Orthorhombic HfZrO3Se from first principles

The starting structure is that of ZrO2 (P4_2/nmc), with 1/2 of the Zr replaced by Hf and 1/4 of the O replaced by Se in one ordered arrangement.

Structure relaxed by PBEsol in the program VASP. Also run on that structure: the hybrid PBE0@PBE (GPAW). Relaxed separately: the machine-learned potential MACE-MPA-0+D3(BJ) and r2SCAN (GPAW).

Computing times, on virtual CPUs of a shared server
Method | k-points | One run
PBEsol (VASP) | 7×6×4 | not given
r2SCAN (GPAW) | 7×6×4 | 3.8 min on 4 CPUs
PBE0@PBE (GPAW) | 4×4×2 | 2.5 min on 2 CPUs
MACE-MPA-0+D3(BJ) | n/a | under 1 s on 1 CPU
One run is the wall time to compute the 6-atom cell from scratch, at fixed geometry with those k-points, plus any analysis of its bands, orbitals and charges, which differs between methods.

The crystal is orthorhombic, Pmm2 (No. 25), with a = 3.436 Å, b = 3.896 Å, c = 6.980 Å. Its sites are O 1b (0, 1/2, 0.825), 1c (1/2, 0, 0.706), 1c (1/2, 0, 0.076); Se 1b (0, 1/2, 0.339); Zr 1d (1/2, 1/2, 0.609); Hf 1a (0, 0, 0.944). Hf has 6 O at 1.95 to 2.39 Å; Zr has 4 O at 2.06 to 2.28 and 2 Se at 2.55 Å.

At 0 K, PBEsol finds no imaginary vibration at the zone centre, though PBEsol in the program GPAW finds almost no stiffness against one strain.

Property | Method and value
Band gap (eV) | PBEsol gives 0.93, PBE0@PBE gives 2.70, r2SCAN gives 1.45
Formation energy (eV/atom) | PBEsol gives −2.842, MACE-MPA-0+D3(BJ) gives −2.926
Volume per atom (Å³) | PBEsol gives 15.57, MACE-MPA-0+D3(BJ) gives 16.06, r2SCAN gives 16.10
Bulk modulus (GPa) | PBEsol gives 68, MACE-MPA-0+D3(BJ) gives 91
Harmonic-mean electron mass (m_e) | PBEsol gives 0.459
Shear modulus (GPa) | PBEsol gives 30, MACE-MPA-0+D3(BJ) gives 43

In PBEsol the valence edge is mainly Se p; the conduction edge is mainly Zr d. PBE in the program GPAW disagrees on the volume per atom, giving 17.90 Å³.